Crystal record: BaEu2Zr2Te7 (Cccm)

The starting structure is that of Ba3Zr2S7 (Cccm), with the Ba on one of its sites replaced by Eu, and S replaced by Te.

VASP relaxed the atoms and the lattice in PBE+U, with PBE PAW potentials (Zr_sv, Te, Ba_sv_GW, Eu), a 520 eV cutoff, Gaussian smearing of 0.05 eV, U = 6 eV on Eu f and 3×3×3 k-points along the computed cell's own vectors. The spins are collinear and spin–orbit coupling is left out, so no moment has an orbital part. An atom's moment is the part within a sphere round it, so the atoms' moments needn't add up to the cell's. In a test, a search of spin orders like the one below ended with antiparallel spins for three in four known antiferromagnets, and with parallel ones for seven in eight ferromagnets.

Computing times, on virtual CPUs of a shared Intel Xeon server
Method | k-points | Work | Runs | Total CPU time
PBE+U (VASP) | 3×3×3 | 1 cell of 24 atoms, relaxed | 5 | 35 h
A total includes any relaxation, mostly from another method's geometry, and further runs for band edges, spin states, other properties or references, whose cells and meshes can differ.

A machine-learned potential finds that the relaxed structure, once disturbed, distorts and gains about 71 meV per atom or more. The PBE+U formation energy is against the pure elements, each relaxed by the same method. It includes the fitted corrections of Wang et al. (2021) that the Materials Project uses: −0.422 eV for each Te. In a test on known compounds, such values lay typically 0.05 eV per atom from measured enthalpies, and over 0.18 in one case of ten. It doesn't show whether the crystal is stable against other compounds.

The crystal is orthorhombic (Cccm). Its 24-atom cell in JSON:
{"lattice_angstrom": [[4.0625, -13.7022, 0.0], [4.0625, 13.7022, 0.0], [0.0, 0.0, 7.9188]], "species": ["Zr", "Zr", "Zr", "Zr", "Te", "Te", "Te", "Te", "Te", "Te", "Te", "Te", "Te", "Te", "Te", "Te", "Te", "Te", "Ba", "Ba", "Eu", "Eu", "Eu", "Eu"], "fractional": [[0.6072, 0.8889, 0.5], [0.8889, 0.6072, 0.0], [0.3928, 0.1111, 0.5], [0.1111, 0.3928, 0.0], [0.6407, 0.3593, 0.25], [0.6407, 0.3593, 0.75], [0.5, 0.0, 0.5], [0.1599, 0.8401, 0.25], [0.7576, 0.8391, 0.5], [0.3593, 0.6407, 0.75], [0.8401, 0.1599, 0.75], [0.1609, 0.2424, 0.0], [0.0, 0.5, 0.0], [0.3593, 0.6407, 0.25], [0.2424, 0.1609, 0.5], [0.1599, 0.8401, 0.75], [0.8401, 0.1599, 0.25], [0.8391, 0.7576, 0.0], [0.5, 0.0, 0.0], [0.0, 0.5, 0.5], [0.8779, 0.7215, 0.5], [0.1221, 0.2785, 0.5], [0.2785, 0.1221, 0.0], [0.7215, 0.8779, 0.0]]}

Spin moments in μB, in the same order of atoms:
PBE+U: 0.00 0.00 0.00 0.00 −0.01 −0.01 −0.01 −0.02 −0.02 −0.01 −0.02 −0.02 −0.01 −0.01 −0.02 −0.02 −0.02 −0.02 0.00 0.00 6.75 6.75 6.75 6.75

Net spin moment of the 24-atom cell: PBE+U gives 27.91 μB
Formation energy: PBE+U gives −1.382 eV/atom
Volume: PBE+U gives 36.73 Å³ per atom

In PBE+U the state given has parallel spins, and no gap or one of under 0.1 eV. Its spins started with sizes of 7 μB on Eu. The crystal was first relaxed from a start with parallel spins, and two other patterns of signs were then tried at that geometry. The first state is the one given. The nearest other had antiparallel spins that cancel, and lay within 1 meV per atom of Eu of it, above or below. So small a difference leaves the true order open. The relaxation kept the symmetry of the atoms and their starting spins. Any distortions of under 0.02 Å were then averaged out.